Relaxed structures: SnGe2

One point defect at a time was put into SnGe2: Sn vacancy (site 2 of 2); H interstitial; F interstitial. The perfect cell has 24 atoms. Its lattice was held, and the atoms relaxed.

A neutral H interstitial in SnGe2 (P3m1), 24-atom cell, relaxed in r2SCAN:
25
Lattice="8.4723 0 0 -4.2361 7.3372 0 0 0 10.3787" pbc="T T T"
Sn 6.352 3.67 0.108
Sn 2.117 3.746 0.183
Sn 0.068 7.298 0.183
Sn 4.169 7.299 0.183
Ge -2.118 3.668 2.734
Ge 2.118 3.683 2.825
Ge 0.012 7.33 2.825
Ge 4.224 7.33 2.825
Ge -0.02 2.457 3.466
Ge 4.256 2.457 3.466
Ge -2.118 6.091 3.466
Ge 2.118 6.114 3.547
Ge -0.076 2.49 5.922
Ge 4.313 2.49 5.922
Ge -2.118 6.026 5.922
Ge 2.118 6.114 5.981
Sn 2.118 1.223 6.393
Sn 6.355 1.197 6.923
Sn 0.022 4.904 6.923
Sn 4.214 4.904 6.922
H 2.118 1.223 8.327
Ge 6.354 1.236 9.558
Ge -0.011 4.885 9.558
Ge 4.245 4.887 9.557
Ge 2.119 1.223 9.953

A neutral H interstitial in SnGe2 (P3m1), 24-atom cell, relaxed in PBEsol:
25
Lattice="8.4501 0 0 -4.2251 7.318 0 0 0 10.3648" pbc="T T T"
Sn 6.336 3.66 0.11
Sn 2.112 3.737 0.188
Sn 0.069 7.278 0.187
Sn 4.157 7.279 0.188
Ge -2.113 3.659 2.729
Ge 2.113 3.67 2.825
Ge 0.009 7.313 2.824
Ge 4.216 7.313 2.825
Ge -0.02 2.451 3.46
Ge 4.245 2.451 3.461
Ge -2.112 6.075 3.461
Ge 2.112 6.098 3.533
Ge -0.085 2.488 5.915
Ge 4.311 2.489 5.915
Ge -2.112 6 5.915
Ge 2.112 6.099 5.966
Sn 2.113 1.219 6.358
Sn 6.338 1.19 6.921
Sn 0.026 4.893 6.921
Sn 4.199 4.894 6.921
H 2.112 1.22 8.298
Ge 6.338 1.232 9.548
Ge -0.01 4.872 9.548
Ge 4.234 4.874 9.548
Ge 2.114 1.219 9.938

A neutral F interstitial in SnGe2 (P3m1), 24-atom cell, relaxed in r2SCAN:
{"group": "P3m1", "cell": {"a": 8.472, "c": 10.379}, "sites": [["F", "1a", 0, 0, 0.1822], ["Ge", "1a", 0, 0, 0.9119], ["Ge", "1b", "1/3", "2/3", 0.3312], ["Ge", "1b", "1/3", "2/3", 0.5683], ["Ge", "1c", "2/3", "1/3", 0.2638], ["Ge", "3d", 0.0015, 0.5008, 0.916], ["Ge", "3d", 0.1652, 0.3303, 0.2624], ["Ge", "3d", 0.3345, 0.1672, 0.3324], ["Ge", "3d", 0.3351, 0.1676, 0.5693], ["Sn", "1a", 0, 0, 0.6583], ["Sn", "1c", "2/3", "1/3", 0.0062], ["Sn", "3d", 0.0007, 0.5004, 0.6621], ["Sn", "3d", 0.1654, 0.3307, 0.0068]]}

A neutral F interstitial in SnGe2 (P3m1), 24-atom cell, relaxed in PBEsol:
{"group": "P3m1", "cell": {"a": 8.45, "c": 10.365}, "sites": [["F", "1a", 0, 0, 0.186], ["Ge", "1a", 0, 0, 0.9126], ["Ge", "1b", "1/3", "2/3", 0.3293], ["Ge", "1b", "1/3", "2/3", 0.5669], ["Ge", "1c", "2/3", "1/3", 0.2644], ["Ge", "3d", 0.0014, 0.5007, 0.9158], ["Ge", "3d", 0.1648, 0.3296, 0.2626], ["Ge", "3d", 0.3345, 0.1672, 0.3315], ["Ge", "3d", 0.3351, 0.1676, 0.5689], ["Sn", "1a", 0, 0, 0.6589], ["Sn", "1c", "2/3", "1/3", 0.0069], ["Sn", "3d", 0.001, 0.5005, 0.6621], ["Sn", "3d", 0.1656, 0.3312, 0.0071]]}
